Relaxed structures: Hf12Ta8Ga11Ge

A second Ge atom was put on Ga sites at different distances from the first, in Ge-doped Hf3Ta2Ga3. All runs used one cell of 32 atoms, in which the atoms and the lattice relaxed.

Hf12Ta8Ga11Ge (Amm2), relaxed in r2SCAN:
{"group": "Amm2", "cell": {"a": 10.856, "b": 13.636, "c": 7.88}, "sites": [["Ga", "2a", 0, 0, 0.6038], ["Ga", "4c", 0.2483, 0, 0.3948], ["Ga", "4d", 0, 0.1979, 0.1981], ["Ga", "4e", 0.5, 0.1982, 0.1985], ["Ga", "8f", 0.2503, 0.1982, 0.802], ["Ge", "2b", 0.5, 0, 0.6062], ["Hf", "2a", 0, 0, 0.2478], ["Hf", "2b", 0.5, 0, 0.2497], ["Hf", "4c", 0.2502, 0, 0.7503], ["Hf", "4d", 0, 0.1239, 0.8758], ["Hf", "4e", 0.5, 0.1246, 0.8768], ["Hf", "8f", 0.2504, 0.1242, 0.1236], ["Ta", "8f", 0.1251, 0.1668, 0.5002], ["Ta", "8f", 0.3748, 0.1661, 0.5002]]}

Hf12Ta8Ga11Ge (Amm2), relaxed in PBEsol:
{"group": "Amm2", "cell": {"a": 10.781, "b": 13.553, "c": 7.833}, "sites": [["Ga", "2b", 0.5, 0, 0.6032], ["Ga", "4c", 0.2516, 0, 0.3955], ["Ga", "4d", 0, 0.1985, 0.1988], ["Ga", "4e", 0.5, 0.1982, 0.1984], ["Ga", "8f", 0.2497, 0.1985, 0.8017], ["Ge", "2a", 0, 0, 0.6054], ["Hf", "2a", 0, 0, 0.2491], ["Hf", "2b", 0.5, 0, 0.247], ["Hf", "4c", 0.2496, 0, 0.7512], ["Hf", "4d", 0, 0.1241, 0.8772], ["Hf", "4e", 0.5, 0.1234, 0.8763], ["Hf", "8f", 0.2496, 0.1237, 0.1231], ["Ta", "8f", 0.1252, 0.1662, 0.5002], ["Ta", "8f", 0.375, 0.1668, 0.5002]]}

Hf6Ta4Ga5Ge (C2/m), close pair, relaxed in r2SCAN:
{"group": "C2/m", "cell": {"a": 7.88, "b": 13.632, "c": 10.847, "beta": 90.01}, "sites": [["Ga", "4i", 0.1048, 0.5, 0.6234], ["Ga", "8j", 0.1981, 0.1981, 0.6253], ["Ga", "8j", 0.1984, 0.1983, 0.1247], ["Ge", "4i", 0.1075, 0.5, 0.127], ["Hf", "4i", 0.2484, 0.5, 0.8755], ["Hf", "4i", 0.2498, 0, 0.6252], ["Hf", "8j", 0.1234, 0.1253, 0.8756], ["Hf", "8j", 0.1242, 0.1245, 0.3744], ["Ta", "4g", 0, 0.3345, 0], ["Ta", "4h", 0, 0.3331, 0.5], ["Ta", "8j", 0, 0.3337, 0.25]]}

Hf6Ta4Ga5Ge (C2/m), close pair, relaxed in PBEsol:
{"group": "C2/m", "cell": {"a": 7.835, "b": 13.547, "c": 10.773, "beta": 90.01}, "sites": [["Ga", "4i", 0.1043, 0.5, 0.1235], ["Ga", "8j", 0.1985, 0.1985, 0.1252], ["Ga", "8j", 0.1986, 0.1986, 0.6247], ["Ge", "4i", 0.1068, 0.5, 0.6269], ["Hf", "4i", 0.2489, 0.5, 0.3757], ["Hf", "4i", 0.249, 0, 0.1254], ["Hf", "8j", 0.1229, 0.1247, 0.3756], ["Hf", "8j", 0.1236, 0.124, 0.8744], ["Ta", "4g", 0, 0.333, 0], ["Ta", "4h", 0, 0.3345, 0.5], ["Ta", "8j", 0, 0.3337, 0.2499]]}

Hf6Ta4Ga5Ge (C2), middle pair, relaxed in r2SCAN:
{"group": "C2", "cell": {"a": 7.873, "b": 13.644, "c": 10.847, "beta": 90.01}, "sites": [["Ga", "4c", 0.1033, 0.5002, 0.8755], ["Ga", "4c", 0.1037, 0.5002, 0.3748], ["Ga", "4c", 0.1973, 0.1974, 0.3767], ["Ga", "4c", 0.1975, 0.1977, 0.8731], ["Ga", "4c", 0.1984, 0.8017, 0.3746], ["Ge", "4c", 0.1973, 0.8031, 0.8751], ["Hf", "4c", 0.1246, 0.1241, 0.6255], ["Hf", "4c", 0.1249, 0.8749, 0.6253], ["Hf", "4c", 0.1255, 0.1251, 0.1243], ["Hf", "4c", 0.1263, 0.8749, 0.1245], ["Hf", "4c", 0.2487, 0.9996, 0.3744], ["Hf", "4c", 0.2495, 0.0005, 0.8755], ["Ta", "2a", 0, 0.3328, 0], ["Ta", "2a", 0, 0.6675, 0], ["Ta", "2b", 0, 0.3337, 0.5], ["Ta", "2b", 0, 0.6667, 0.5], ["Ta", "4c", 0.001, 0.3333, 0.25], ["Ta", "4c", 0.0011, 0.667, 0.75]]}

Hf6Ta4Ga5Ge (C2), middle pair, relaxed in PBEsol:
{"group": "C2", "cell": {"a": 7.825, "b": 13.563, "c": 10.772, "beta": 90.01}, "sites": [["Ga", "4c", 0.1028, 0.5002, 0.8754], ["Ga", "4c", 0.103, 0.5002, 0.3748], ["Ga", "4c", 0.1976, 0.1978, 0.3766], ["Ga", "4c", 0.1978, 0.198, 0.8733], ["Ga", "4c", 0.1987, 0.8015, 0.3747], ["Ge", "4c", 0.1977, 0.8027, 0.8751], ["Hf", "4c", 0.1242, 0.1236, 0.6255], ["Hf", "4c", 0.1244, 0.8754, 0.6254], ["Hf", "4c", 0.1252, 0.1247, 0.1244], ["Hf", "4c", 0.1257, 0.8754, 0.1243], ["Hf", "4c", 0.2478, 0.9996, 0.3744], ["Hf", "4c", 0.2486, 0.0004, 0.8755], ["Ta", "2a", 0, 0.3327, 0], ["Ta", "2a", 0, 0.6674, 0], ["Ta", "2b", 0, 0.3337, 0.5], ["Ta", "2b", 0, 0.6667, 0.5], ["Ta", "4c", 0.0009, 0.3333, 0.2501], ["Ta", "4c", 0.001, 0.667, 0.7499]]}

Hf6Ta4Ga5Ge (Amm2), far pair, relaxed in r2SCAN:
{"group": "Amm2", "cell": {"a": 5.424, "b": 13.629, "c": 7.881}, "sites": [["Ga", "2b", 0.5, 0, 0.3935], ["Ga", "4d", 0, 0.1981, 0.1986], ["Ga", "4e", 0.5, 0.1984, 0.8019], ["Ge", "2a", 0, 0, 0.606], ["Hf", "2a", 0, 0, 0.2501], ["Hf", "2b", 0.5, 0, 0.7482], ["Hf", "4d", 0, 0.125, 0.8762], ["Hf", "4e", 0.5, 0.1247, 0.1236], ["Ta", "8f", 0.2504, 0.1663, 0.5004]]}

Hf6Ta4Ga5Ge (Amm2), far pair, relaxed in PBEsol:
{"group": "Amm2", "cell": {"a": 5.387, "b": 13.546, "c": 7.835}, "sites": [["Ga", "2b", 0.5, 0, 0.3942], ["Ga", "4d", 0, 0.1984, 0.1989], ["Ga", "4e", 0.5, 0.1987, 0.8016], ["Ge", "2a", 0, 0, 0.6053], ["Hf", "2a", 0, 0, 0.2495], ["Hf", "2b", 0.5, 0, 0.7491], ["Hf", "4d", 0, 0.1244, 0.8767], ["Hf", "4e", 0.5, 0.1243, 0.1231], ["Ta", "8f", 0.2504, 0.1663, 0.5003]]}
